Relaxed structures: KFeF3

In KFeF3, every Fe atom was replaced by Mg, Mn, Ni or Cd. Each began in the structure of KFeF3, and the atoms and the lattice relaxed within its symmetry.

KFeF3 (P4/mmm), spin-polarized, relaxed in PBEsol (Quantum ESPRESSO):
{"group": "P4/mmm", "cell": {"a": 4.053, "c": 8.252}, "sites": [["F", "2e", 0, 0.5, 0.5], ["F", "2f", 0, 0.5, 0], ["F", "2h", 0.5, 0.5, 0.25], ["Fe", "1c", 0.5, 0.5, 0], ["Fe", "1d", 0.5, 0.5, 0.5], ["K", "2g", 0, 0, 0.2499]]}

KFeF3 (P4/mmm), spin-polarized, relaxed in optB88-vdW (VASP):
{"group": "P4/mmm", "cell": {"a": 4.087, "c": 4.159}, "sites": [["F", "1c", 0.5, 0.5, 0], ["F", "2e", 0, 0.5, 0.5], ["Fe", "1d", 0.5, 0.5, 0.5], ["K", "1a", 0, 0, 0]]}

KMgF3 (Pm-3m), relaxed in optB88-vdW (VASP):
{"group": "Pm-3m", "cell": {"a": 3.997}, "sites": [["F", "3c", 0, 0.5, 0.5], ["K", "1a", 0, 0, 0], ["Mg", "1b", 0.5, 0.5, 0.5]]}

KMnF3 (P4/mmm), spin-polarized, relaxed in PBEsol (Quantum ESPRESSO):
{"group": "P4/mmm", "cell": {"a": 4.175, "c": 4.162}, "sites": [["F", "1c", 0.5, 0.5, 0], ["F", "2e", 0, 0.5, 0.5], ["K", "1a", 0, 0, 0], ["Mn", "1d", 0.5, 0.5, 0.5]]}

KMnF3 (P4/mmm), spin-polarized, relaxed in optB88-vdW (VASP):
{"group": "P4/mmm", "cell": {"a": 4.199, "c": 4.186}, "sites": [["F", "1c", 0.5, 0.5, 0], ["F", "2e", 0, 0.5, 0.5], ["K", "1a", 0, 0, 0], ["Mn", "1d", 0.5, 0.5, 0.5]]}

KNiF3 (Pm-3m), relaxed in PBEsol (Quantum ESPRESSO) (doubtful):
{"group": "Pm-3m", "cell": {"a": 3.95}, "sites": [["F", "3c", 0, 0.5, 0.5], ["K", "1a", 0, 0, 0], ["Ni", "1b", 0.5, 0.5, 0.5]]}

KNiF3 (started in Pm-3m), relaxed in optB88-vdW (VASP) (doubtful):
{"group": "P4/mmm", "cell": {"a": 3.987, "c": 3.985}, "sites": [["F", "1c", 0.5, 0.5, 0], ["F", "2e", 0, 0.5, 0.5], ["K", "1a", 0, 0, 0], ["Ni", "1d", 0.5, 0.5, 0.5]]}

KCdF3 (Pm-3m), unstable to distortion according to a learned potential, relaxed in optB88-vdW (VASP):
{"group": "Pm-3m", "cell": {"a": 4.423}, "sites": [["Cd", "1b", 0.5, 0.5, 0.5], ["F", "3c", 0, 0.5, 0.5], ["K", "1a", 0, 0, 0]]}

KMnF3 (P4/mmm), held on the lattice of KFeF3, spin-polarized, relaxed in PBEsol (Quantum ESPRESSO):
{"group": "P4/mmm", "cell": {"a": 4.053, "c": 4.126}, "sites": [["F", "1c", 0.5, 0.5, 0], ["F", "2e", 0, 0.5, 0.5], ["K", "1a", 0, 0, 0], ["Mn", "1d", 0.5, 0.5, 0.5]]}

KMnF3 (P4/mmm), held on the lattice of KFeF3, spin-polarized, relaxed in optB88-vdW (VASP):
{"group": "P4/mmm", "cell": {"a": 4.087, "c": 4.159}, "sites": [["F", "1c", 0.5, 0.5, 0], ["F", "2e", 0, 0.5, 0.5], ["K", "1a", 0, 0, 0], ["Mn", "1d", 0.5, 0.5, 0.5]]}
